Relaxed structures: MnFe2Al

A uniaxial stress strained MnFe2Al along [110]. Positive strain is tensile. The atoms and the rest of the lattice relaxed, so that the only stress is the imposed one.

MnFe2Al (Fm-3m), +0.8% uniaxial strain along [110], spin-polarized, not the ground state, relaxed in PBEsol (VASP):
{"group": "Immm", "cell": {"a": 3.96, "b": 3.992, "c": 5.581}, "sites": [["Al", "2a", 0, 0, 0], ["Fe", "4j", 0, 0.5, 0.2498], ["Mn", "2c", 0, 0, 0.5]]}

MnFe2Al (Fm-3m), +1.6% uniaxial strain along [110], spin-polarized, not the ground state, relaxed in PBEsol (VASP):
{"group": "Immm", "cell": {"a": 3.96, "b": 4.024, "c": 5.563}, "sites": [["Al", "2a", 0, 0, 0], ["Fe", "4j", 0, 0.5, 0.2496], ["Mn", "2c", 0, 0, 0.5]]}

MnFe2Al (Fm-3m), +2.4% uniaxial strain along [110], spin-polarized, not the ground state, relaxed in PBEsol (VASP):
{"group": "Immm", "cell": {"a": 3.96, "b": 4.055, "c": 5.546}, "sites": [["Al", "2a", 0, 0, 0], ["Fe", "4j", 0, 0.5, 0.2494], ["Mn", "2c", 0, 0, 0.5]]}

MnFe2Al (Fm-3m), +2.4% uniaxial strain along [110], other dimensions held, spin-polarized, not the ground state, relaxed in PBEsol (VASP):
{"group": "Immm", "cell": {"a": 3.96, "b": 4.055, "c": 5.601}, "sites": [["Al", "2a", 0, 0, 0], ["Fe", "4j", 0, 0.5, 0.2493], ["Mn", "2c", 0, 0, 0.5]]}
